Magnetic moments of Ca5V3O12 (P-1)

The starting structure is that of Sr5Bi3O12 (P-1), with Bi replaced by V, and Sr replaced by Ca.

VASP relaxed the atoms and the lattice in PBE+U, with PBE PAW potentials (O, Ca_pv, V_pv), a 520 eV cutoff, Gaussian smearing of 0.05 eV, U = 3.25 eV on V d and 4×4×3 k-points along the computed cell's own vectors. r2SCAN was run once at that geometry, with no U, from the same starting spins. The spins are collinear and spin–orbit coupling is left out, so no moment has an orbital part. An atom's moment is the part within a sphere round it, so the atoms' moments needn't add up to the cell's. In a test, such moments on V to Ni lay typically 0.2 to 0.4 μB from measured ordered moments.

Computing times, on virtual CPUs of a shared Intel Xeon server
Method | k-points | Work | Runs | Total CPU time
PBE+U (VASP) | 4×4×3 | 1 cell of 20 atoms, relaxed | 2 | 64 min
r2SCAN (VASP) | 4×4×3 | 1 cell of 20 atoms, fixed geometry | 1 | 67 min
A total includes any relaxation, mostly from another method's geometry, and further runs for band edges, spin states, other properties or references, whose cells and meshes can differ.

A machine-learned potential finds that the relaxed structure, once disturbed, distorts and gains about 18 meV per atom or more. The PBE+U formation energy is against the pure elements, each relaxed by the same method but with no U on V. It includes the fitted corrections of Wang et al. (2021) that the Materials Project uses: −0.687 eV for each O and −1.700 eV for each V. In a test on known compounds, such values lay typically 0.05 eV per atom from measured enthalpies, and over 0.18 in one case of ten. It doesn't show whether the crystal is stable against other compounds.

The crystal is triclinic (P-1). Its 20-atom cell in JSON:
{"lattice_angstrom": [[5.4494, 0.0034, -0.0262], [0.0047, 5.6248, 0.0201], [-0.0148, 0.0671, 7.7512]], "species": ["O", "O", "O", "O", "O", "O", "O", "O", "O", "O", "O", "O", "Ca", "Ca", "Ca", "Ca", "Ca", "V", "V", "V"], "fractional": [[0.9041, 0.9695, 0.7228], [0.7935, 0.7167, 0.4474], [0.781, 0.6686, 0.0475], [0.7174, 0.2097, 0.452], [0.6638, 0.2197, 0.0499], [0.5881, 0.4745, 0.7375], [0.4119, 0.5255, 0.2625], [0.3362, 0.7803, 0.9501], [0.2826, 0.7903, 0.548], [0.219, 0.3314, 0.9525], [0.2065, 0.2833, 0.5526], [0.0959, 0.0305, 0.2772], [0.0, 0.0, 0.0], [0.984, 0.4465, 0.2553], [0.5131, 0.9466, 0.2549], [0.4869, 0.0534, 0.7451], [0.016, 0.5535, 0.7447], [0.5, 0.5, 0.5], [0.5, 0.5, 0.0], [0.0, 0.0, 0.5]]}

Spin moments in μB, in the same order of atoms:
PBE+U: 0.00 0.00 0.00 0.00 0.00 −0.04 −0.04 0.00 0.00 0.00 0.00 0.00 0.00 0.00 0.00 0.00 0.00 1.00 0.00 0.04
r2SCAN: −0.01 0.01 0.00 0.00 0.00 −0.04 −0.04 0.00 0.00 0.00 0.01 −0.01 0.00 0.00 0.00 0.00 0.00 0.92 0.01 0.13

Net spin moment of the 20-atom cell: PBE+U gives 1.00 μB, r2SCAN gives 0.99 μB
Formation energy: PBE+U gives −2.942 eV/atom
Volume: PBE+U gives 11.88 Å³ per atom

In PBE+U the state given has parallel spins, and a gap at the computed k-points. Its spins started with sizes of 3 μB on V. The crystal was relaxed from a start with parallel spins. No other order was tried, so the true one is left open. The relaxation kept the symmetry of the atoms and their starting spins. Any distortions of under 0.02 Å were then averaged out.